Relaxed structures: HfTiO4

One point defect at a time was put into HfTiO4: Ti vacancy; H interstitial. The perfect cell has 30 atoms. Its lattice was held, and the atoms relaxed.

A neutral Ti vacancy in HfTiO4 (I-4m2), 30-atom cell, spin-polarized, relaxed in PBE (VASP):
{"group": "I-4", "cell": {"a": 8.744, "c": 10.149}, "sites": [["Hf", "2a", 0, 0, 0], ["Hf", "8g", 0.1048, 0.3056, 0.4915], ["O", "4e", 0, 0, 0.2142], ["O", "4f", 0, 0.5, 0.0314], ["O", "8g", 0.0862, 0.8083, 0.5532], ["O", "8g", 0.101, 0.3104, 0.7164], ["O", "8g", 0.108, 0.8063, 0.9454], ["O", "8g", 0.1436, 0.299, 0.2879], ["Ti", "8g", 0.0974, 0.8039, 0.7477]]}

A neutral H interstitial in HfTiO4 (I-4m2), 30-atom cell, spin-polarized, relaxed in PBE (VASP):
31
Lattice="1.9553 5.8658 -5.0747 -1.9553 -5.8658 -5.0747 -5.8658 1.9553 5.0747" pbc="T T T"
O -0.02 -0.013 -8.012
Ti -0.002 1.917 -7.6
O 0 1.93 -5.614
O -3.911 1.954 -5.614
Hf -1.923 -1.966 -5.058
Hf -1.956 1.944 -5.067
O -1.93 -3.917 -4.519
O -1.95 -0.013 -4.519
O -1.961 3.901 -4.519
O -5.846 -1.961 -2.938
O -2.025 -1.964 -2.893
O -1.955 1.946 -2.917
O -1.885 5.858 -2.893
Ti -5.863 -0.023 -2.585
Ti -1.996 -0.011 -2.524
Ti -1.91 3.876 -2.524
O -3.909 0.01 -2.167
O -0.004 3.877 -2.167
O -3.911 -3.922 -2.139
O -3.915 3.899 -2.147
O -5.867 -0.011 -0.65
O -1.981 0.007 -0.539
O -1.931 3.878 -0.539
Hf -3.945 -0.011 0.017
Hf -0.012 -0.002 -0.017
Hf -3.9 3.89 -0.017
O -3.911 5.855 0.503
O -3.936 1.94 0.555
H -5.866 -0.012 1.554
Ti -3.903 1.948 2.55
O -5.864 1.942 2.928
